Relaxed structures: In4P2AsSb

One point defect at a time was put into In4P2AsSb: P-on-As antisite; Sb-on-As antisite. The perfect cell has 32 atoms. Its lattice was held, and the atoms relaxed.

In4P2AsSb (Pm), relaxed in PBEsol (VASP):
{"group": "Pm", "cell": {"a": 7.461, "b": 4.304, "c": 7.478, "beta": 109.39}, "sites": [["As", "1b", 0.377, 0.5, 0.6277], ["In", "1a", 0.0073, 0, 0.02], ["In", "1a", 0.484, 0, 0.487], ["In", "1b", 0.0074, 0.5, 0.4822], ["In", "1b", 0.5013, 0.5, 0.0084], ["P", "1a", 0.3745, 0, 0.1244], ["P", "1b", 0.8739, 0.5, 0.1229], ["Sb", "1a", 0.8746, 0, 0.6274]]}

A neutral P-on-As antisite in In4P2AsSb (Pm), 32-atom cell, relaxed in PBEsol (VASP):
32
Lattice="4.9816 0 7.0524 -7.4614 8.6074 0.0028 -7.4614 -8.6074 0.0028" pbc="T T T"
In -7.455 -4.306 0.146
In -3.746 -2.163 0.064
In -11.207 -2.141 0.067
In -7.456 -0.001 0.14
In 0.006 0.003 0.143
In -11.207 2.152 0.067
In -7.456 4.304 0.14
P -8.708 -6.456 0.876
P -4.983 -4.312 0.904
P -8.708 -2.15 0.871
P -12.444 0.009 0.907
P -4.969 0.006 0.859
P -8.707 2.152 0.871
P -4.969 4.298 0.859
P -8.708 6.454 0.871
In -1.145 -2.165 3.404
In -8.607 -2.138 3.406
In -5.041 0.003 3.422
In -8.598 2.152 3.407
In -1.088 2.152 3.418
In -5.041 4.3 3.422
In -5.095 -4.353 3.471
In 2.367 0.05 3.468
Sb -2.51 -4.313 4.429
As -6.202 -2.149 4.427
Sb -9.972 0.009 4.432
Sb -2.474 0.007 4.422
As -6.198 2.152 4.428
P 1.248 2.152 4.423
Sb -2.474 4.297 4.422
As -6.202 6.453 4.427
In 1.246 2.152 7.051

A neutral Sb-on-As antisite in In4P2AsSb (Pm), 32-atom cell, relaxed in PBEsol (VASP):
32
Lattice="4.9816 0 7.0524 -7.4614 8.6074 0.0028 -7.4614 -8.6074 0.0028" pbc="T T T"
In -7.46 -4.3 0.143
In -11.194 -2.177 0.057
In -3.732 -2.127 0.054
In 0.001 -0.003 0.14
In -11.197 2.152 0.059
In -7.455 0.002 0.152
In -3.759 2.152 0.173
In -7.455 4.301 0.152
P -4.963 -4.285 0.83
P -12.424 -0.019 0.833
P -8.713 -6.456 0.861
P -8.705 -2.155 0.871
P -4.989 -0.011 0.92
P -8.708 2.152 0.871
P -4.989 4.314 0.92
P -8.705 6.458 0.871
In -4.977 -4.207 3.369
In -8.586 -2.182 3.401
In -1.125 -2.121 3.398
In -12.439 -0.097 3.372
In -8.611 2.152 3.402
In -1.254 2.152 3.372
In -5.094 -0.007 3.468
In -5.094 4.31 3.468
Sb -6.191 -6.456 4.429
Sb -2.451 -4.28 4.425
As -6.205 -2.163 4.435
As 1.256 -2.141 4.432
Sb -9.912 -0.023 4.428
Sb -2.529 -0.016 4.438
As -6.221 2.152 4.436
Sb -2.529 4.319 4.438
